Relaxed structures: PVO4

Biaxial strain was applied to PVO4 in the (001) plane. Positive strain is tensile. Indices refer to the conventional cell of the ordered crystal (Cmmm). The atoms and the rest of the lattice relaxed, so that the only stress is the imposed one.

PVO4 (Cmmm), -2.4% biaxial strain in the (001) plane, spin-polarized, relaxed in PBEsol:
{"group": "Cmmm", "cell": {"a": 6.016, "b": 6.114, "c": 2.713}, "sites": [["O", "4h", 0.2293, 0, 0.5], ["O", "4i", 0, 0.3162, 0], ["P", "2c", 0, 0.5, 0.5], ["V", "2a", 0, 0, 0]]}

PVO4 (Cmmm), -1.2% biaxial strain in the (001) plane, spin-polarized, relaxed in PBEsol:
{"group": "Cmmm", "cell": {"a": 6.09, "b": 6.189, "c": 2.686}, "sites": [["O", "4h", 0.2302, 0, 0.5], ["O", "4i", 0, 0.317, 0], ["P", "2c", 0, 0.5, 0.5], ["V", "2a", 0, 0, 0]]}

PVO4 (Cmmm), +1.2% biaxial strain in the (001) plane, spin-polarized, relaxed in PBEsol:
{"group": "Cmmm", "cell": {"a": 6.238, "b": 6.339, "c": 2.641}, "sites": [["O", "4h", 0.231, 0, 0.5], ["O", "4i", 0, 0.3193, 0], ["P", "2c", 0, 0.5, 0.5], ["V", "2a", 0, 0, 0]]}

PVO4 (Cmmm), +2.4% biaxial strain in the (001) plane, spin-polarized, relaxed in PBEsol:
{"group": "Cmmm", "cell": {"a": 6.312, "b": 6.414, "c": 2.623}, "sites": [["O", "4h", 0.2311, 0, 0.5], ["O", "4i", 0, 0.3208, 0], ["P", "2c", 0, 0.5, 0.5], ["V", "2a", 0, 0, 0]]}

PVO4 (Cmmm), +2.4% biaxial strain in the (001) plane, other dimensions held, spin-polarized, relaxed in PBEsol:
{"group": "Cmmm", "cell": {"a": 6.312, "b": 6.414, "c": 2.662}, "sites": [["O", "4h", 0.2307, 0, 0.5], ["O", "4i", 0, 0.3208, 0], ["P", "2c", 0, 0.5, 0.5], ["V", "2a", 0, 0, 0]]}
